Relaxed structures: Au2AgIn2Sn

Biaxial strain was applied to Au2AgIn2Sn in the (0001) plane. Positive strain is tensile. The atoms and the rest of the lattice relaxed, so that the only stress is the imposed one.

Au2AgIn2Sn (R3m), relaxed in r2SCAN (VASP):
{"group": "R3m", "cell": {"a": 4.604, "c": 22.617}, "sites": [["Ag", "3a", 0, 0, 0.875], ["Au", "3a", 0, 0, 0.0016], ["Au", "3a", 0, 0, 0.4977], ["In", "3a", 0, 0, 0.1308], ["In", "3a", 0, 0, 0.3749], ["Sn", "3a", 0, 0, 0.6201]]}

Au2AgIn2Sn (R3m), relaxed in PBEsol (GPAW):
{"group": "R3m", "cell": {"a": 4.561, "c": 22.47}, "sites": [["Ag", "3a", 0, 0, 0.1247], ["Au", "3a", 0, 0, 0.5024], ["Au", "3a", 0, 0, 0.9984], ["In", "3a", 0, 0, 0.6249], ["In", "3a", 0, 0, 0.8691], ["Sn", "3a", 0, 0, 0.3805]]}

Au2AgIn2Sn (R3m), -1.2% biaxial strain in the (0001) plane, relaxed in r2SCAN (VASP):
{"group": "R3m", "cell": {"a": 4.549, "c": 22.955}, "sites": [["Ag", "3a", 0, 0, 0.8769], ["Au", "3a", 0, 0, 0.0015], ["Au", "3a", 0, 0, 0.4976], ["In", "3a", 0, 0, 0.1292], ["In", "3a", 0, 0, 0.376], ["Sn", "3a", 0, 0, 0.6189]]}

Au2AgIn2Sn (R3m), -1.2% biaxial strain in the (0001) plane, relaxed in PBEsol (GPAW):
{"group": "R3m", "cell": {"a": 4.506, "c": 22.82}, "sites": [["Ag", "3a", 0, 0, 0.1228], ["Au", "3a", 0, 0, 0.5024], ["Au", "3a", 0, 0, 0.9986], ["In", "3a", 0, 0, 0.6237], ["In", "3a", 0, 0, 0.8708], ["Sn", "3a", 0, 0, 0.3818]]}

Au2AgIn2Sn (R3m), -2.4% biaxial strain in the (0001) plane, relaxed in r2SCAN (VASP):
{"group": "R3m", "cell": {"a": 4.494, "c": 23.332}, "sites": [["Ag", "3a", 0, 0, 0.1213], ["Au", "3a", 0, 0, 0.5024], ["Au", "3a", 0, 0, 0.9987], ["In", "3a", 0, 0, 0.6229], ["In", "3a", 0, 0, 0.8724], ["Sn", "3a", 0, 0, 0.3824]]}

Au2AgIn2Sn (R3m), -2.4% biaxial strain in the (0001) plane, relaxed in PBEsol (GPAW):
{"group": "R3m", "cell": {"a": 4.452, "c": 23.208}, "sites": [["Ag", "3a", 0, 0, 0.121], ["Au", "3a", 0, 0, 0.5024], ["Au", "3a", 0, 0, 0.9987], ["In", "3a", 0, 0, 0.6224], ["In", "3a", 0, 0, 0.8724], ["Sn", "3a", 0, 0, 0.3831]]}

Au2AgIn2Sn (R3m), -3.6% biaxial strain in the (0001) plane, relaxed in r2SCAN (VASP):
{"group": "R3m", "cell": {"a": 4.438, "c": 23.765}, "sites": [["Ag", "3a", 0, 0, 0.8803], ["Au", "3a", 0, 0, 0.001], ["Au", "3a", 0, 0, 0.4978], ["In", "3a", 0, 0, 0.1262], ["In", "3a", 0, 0, 0.3783], ["Sn", "3a", 0, 0, 0.6164]]}

Au2AgIn2Sn (R3m), -3.6% biaxial strain in the (0001) plane, relaxed in PBEsol (GPAW):
{"group": "R3m", "cell": {"a": 4.397, "c": 23.643}, "sites": [["Ag", "3a", 0, 0, 0.1194], ["Au", "3a", 0, 0, 0.5022], ["Au", "3a", 0, 0, 0.9991], ["In", "3a", 0, 0, 0.6212], ["In", "3a", 0, 0, 0.8739], ["Sn", "3a", 0, 0, 0.3843]]}

Au2AgIn2Sn (R3m), -3.6% biaxial strain in the (0001) plane, other dimensions held, relaxed in r2SCAN (VASP):
{"group": "R3m", "cell": {"a": 4.438, "c": 22.614}, "sites": [["Ag", "3a", 0, 0, 0.8776], ["Au", "3a", 0, 0, 0.0015], ["Au", "3a", 0, 0, 0.4978], ["In", "3a", 0, 0, 0.1279], ["In", "3a", 0, 0, 0.3767], ["Sn", "3a", 0, 0, 0.6185]]}

Au2AgIn2Sn (R3m), -3.6% biaxial strain in the (0001) plane, other dimensions held, relaxed in PBEsol (GPAW):
{"group": "R3m", "cell": {"a": 4.397, "c": 22.47}, "sites": [["Ag", "3a", 0, 0, 0.1221], ["Au", "3a", 0, 0, 0.5022], ["Au", "3a", 0, 0, 0.9985], ["In", "3a", 0, 0, 0.623], ["In", "3a", 0, 0, 0.8722], ["Sn", "3a", 0, 0, 0.382]]}
